Crystal record: CaMn2Ga3 (Cmcm)

The starting structure is that of CaCo2Ga3 (Cmcm), with Co replaced by Mn.

Method
VASP relaxed the atoms and the lattice in PBE, with PBE PAW potentials (Ca_pv, Mn_pv, Ga_d), a 520 eV cutoff, Gaussian smearing of 0.1 eV and 5×3×3 k-points along the computed cell's own vectors. The spins are collinear and spin–orbit coupling is left out, so no moment has an orbital part. An atom's moment is the part within a sphere round it, so the atoms' moments needn't add up to the cell's. In a test, such moments on V to Ni lay typically 0.2 to 0.4 μB from measured ordered moments. In a test, a search of spin orders like the one below ended with antiparallel spins for three in four known antiferromagnets, and with parallel ones for seven in eight ferromagnets.

Computing times, on virtual CPUs of a shared server
Method | k-points | Work | Runs | Total CPU time
PBE (VASP) | 5×3×3 | 1 cell of 24 atoms, relaxed | 10 | 4.3 h
A total includes any relaxation, mostly from another method's geometry, and further runs for band edges, spin states, other properties or references, whose cells and meshes can differ.

The PBE formation energy is against the pure elements, each relaxed by the same method, and has no fitted corrections. In a test on known compounds, such values lay typically 0.05 eV per atom from measured enthalpies, and over 0.18 in one case of ten. It doesn't show whether the crystal is stable against other compounds.

Structure
The crystal is orthorhombic (Cmcm). Its 24-atom cell in fractional coordinates:
a, b, c = 5.364, 8.125, 10.027 Å; α, β, γ = 90°, 90°, 90°
Ca 0.75 0.8353 0.5
Ca 0.25 0.1647 0.5
Ca 0.75 0.3353 0
Ca 0.25 0.6647 0
Mn 0 0 0.7865
Mn 0.5 0 0.7865
Mn 0 0 0.2135
Mn 0.5 0 0.2135
Mn 0 0.5 0.2865
Mn 0.5 0.5 0.2865
Mn 0 0.5 0.7135
Mn 0.5 0.5 0.7135
Ga 0.75 0.4584 0.5
Ga 0.25 0.5416 0.5
Ga 0.75 0.2265 0.6879
Ga 0.25 0.7735 0.6879
Ga 0.25 0.7735 0.3121
Ga 0.75 0.2265 0.3121
Ga 0.75 0.9584 0
Ga 0.25 0.0416 0
Ga 0.75 0.7265 0.1879
Ga 0.25 0.2735 0.1879
Ga 0.25 0.2735 0.8121
Ga 0.75 0.7265 0.8121

Spin moments in μB, in the same order of atoms:
PBE: 0.00 0.00 0.00 0.00 2.71 2.71 −2.71 −2.71 −2.71 −2.71 2.71 2.71 0.00 0.00 −0.09 −0.09 0.09 0.09 0.00 0.00 0.09 0.09 −0.09 −0.09

Results
Net spin moment of the 24-atom cell: PBE gives 0.00 μB
Formation energy: PBE gives −0.197 eV/atom
Volume: PBE gives 18.21 Å³ per atom

In PBE the state given has antiparallel spins that cancel, and no gap or one of under 0.1 eV. Its spins started with sizes of 4 μB on Mn. The cell was doubled to hold this order. The crystal was first relaxed from a start with parallel spins, and two other patterns of signs were then tried at that geometry. The lower lay 18 meV per atom of Mn below the first state, so it was relaxed in its turn and is the one given. The first had parallel spins, with a net moment of 21.05 μB for this cell. An order that wasn't tried may lie lower. The relaxation kept the symmetry of the atoms and their starting spins. Any distortions of under 0.02 Å were then averaged out.